Relaxed structures: SiGe7

One point defect at a time was put into SiGe7: Ge vacancy (site 4 of 7); Si-on-Ge antisite (site 7 of 7). The perfect cell has 32 atoms. Its lattice was held, and the atoms relaxed.

A neutral Ge vacancy (site 4 of 7) in SiGe7 (P3m1), 32-atom cell, relaxed in PBEsol (GPAW):
{"group": "P3m1", "cell": {"a": 7.979, "c": 13.08}, "sites": [["Ge", "1a", 0, 0, 0.1606], ["Ge", "1b", "1/3", "2/3", 0.403], ["Ge", "1b", "1/3", "2/3", 0.5921], ["Ge", "1b", "1/3", "2/3", 0.9111], ["Ge", "1c", "2/3", "1/3", 0.6499], ["Ge", "1c", "2/3", "1/3", 0.8443], ["Ge", "3d", 0.0022, 0.5011, 0.1578], ["Ge", "3d", 0.1656, 0.3312, 0.6565], ["Ge", "3d", 0.1662, 0.3324, 0.8462], ["Ge", "3d", 0.2873, 0.1436, 0.3939], ["Ge", "3d", 0.329, 0.1645, 0.5847], ["Ge", "3d", 0.3321, 0.1661, 0.9133], ["Ge", "3d", 0.5036, 0.0073, 0.3485], ["Si", "1b", "1/3", "2/3", 0.0951], ["Si", "3d", 0.3339, 0.167, 0.0995]]}

A neutral Si-on-Ge antisite (site 7 of 7) in SiGe7 (P3m1), 32-atom cell, relaxed in PBEsol (GPAW):
{"group": "P3m1", "cell": {"a": 7.979, "c": 13.08}, "sites": [["Ge", "1a", 0, 0, 0.3388], ["Ge", "1b", "1/3", "2/3", 0.4058], ["Ge", "1b", "1/3", "2/3", 0.5933], ["Ge", "1b", "1/3", "2/3", 0.91], ["Ge", "1c", "2/3", "1/3", 0.657], ["Ge", "1c", "2/3", "1/3", 0.8469], ["Ge", "3d", 0.0002, 0.5001, 0.1526], ["Ge", "3d", 0.1666, 0.3332, 0.8461], ["Ge", "3d", 0.1666, 0.3332, 0.657], ["Ge", "3d", 0.3325, 0.1663, 0.405], ["Ge", "3d", 0.3326, 0.1663, 0.9106], ["Ge", "3d", 0.3331, 0.1665, 0.5929], ["Ge", "3d", 0.5, 0, 0.3422], ["Si", "1a", 0, 0, 0.1521], ["Si", "1b", "1/3", "2/3", 0.0936], ["Si", "3d", 0.3289, 0.1645, 0.0945]]}
